Magnetic moments of GdNdNi12P7 (P-6)

The starting structure is that of Nd2Ni12As7 (P-6), with the Nd on one of its sites replaced by Gd, and As replaced by P.

VASP relaxed the atoms and the lattice in PBE+U, with PBE PAW potentials (P, Ni_pv, Nd_3, Gd), a 520 eV cutoff, Gaussian smearing of 0.1 eV, U = 6 eV on Gd f and 4×4×7 k-points along the computed cell's own vectors. The spins are collinear and spin–orbit coupling is left out, so no moment has an orbital part. An atom's moment is the part within a sphere round it, so the atoms' moments needn't add up to the cell's.

Computing times, on virtual CPUs of a shared server
Method | k-points | Work | Runs | Total CPU time
PBE+U (VASP) | 4×4×7 | 1 cell of 21 atoms, relaxed | 3 | 2.8 h
A total includes any relaxation, mostly from another method's geometry, and further runs for band edges, spin states, other properties or references, whose cells and meshes can differ.

The 4f electrons of Nd are frozen in the core, as in Nd³⁺, so no computed moment includes theirs. By Hund's rules the free ion has 3.27 μB, from spin and orbit together, and a crystal's field can lower that. The PBE+U formation energy is against the pure elements, each relaxed by the same method, and has no fitted corrections. In a test on known compounds, such values lay typically 0.05 eV per atom from measured enthalpies, and over 0.18 in one case of ten. It doesn't show whether the crystal is stable against other compounds.

The crystal is hexagonal (P-6). Its 21-atom cell in fractional coordinates:
a, b, c = 9.063, 9.063, 3.726 Å; α, β, γ = 90°, 90°, 120°
P 0.2936 0.8915 0
P 0.598 0.7064 0
P 0.1085 0.402 0
P 0.4031 0.2967 0.5
P 0.8936 0.5969 0.5
P 0.7033 0.1064 0.5
P 0 0 0
Ni 0.0581 0.6247 0
Ni 0.5667 0.9419 0
Ni 0.3753 0.4333 0
Ni 0.2733 0.1242 0
Ni 0.851 0.7267 0
Ni 0.8758 0.149 0
Ni 0.4288 0.0508 0.5
Ni 0.622 0.5712 0.5
Ni 0.9492 0.378 0.5
Ni 0.0945 0.8806 0.5
Ni 0.786 0.9055 0.5
Ni 0.1194 0.214 0.5
Nd 0.3333 0.6667 0.5
Gd 0.6667 0.3333 0

Spin moments in μB, without the 4f electrons of Nd, in the same order of atoms:
PBE+U: 0.00 0.00 0.00 −0.01 −0.01 −0.01 0.00 −0.01 −0.01 −0.01 0.00 0.00 0.00 0.00 0.00 0.00 0.00 0.00 0.00 0.00 6.89

Net spin moment of the 21-atom cell, without the 4f electrons of Nd: PBE+U gives 7.09 μB
Formation energy: PBE+U gives −0.756 eV/atom
Volume: PBE+U gives 12.62 Å³ per atom

In PBE+U the state given has parallel spins, and no gap or one of under 0.1 eV. Its spins started with sizes of 1.5 μB on Ni and 7 μB on Gd. The crystal was first relaxed from a start with the spin of Gd opposed to those of the 3d metals, and one other pattern of signs was then tried at that geometry. That ended with much the same moments as the first. An order that wasn't tried may lie lower. The relaxation kept the symmetry of the atoms and their starting spins. Any distortions of under 0.02 Å were then averaged out.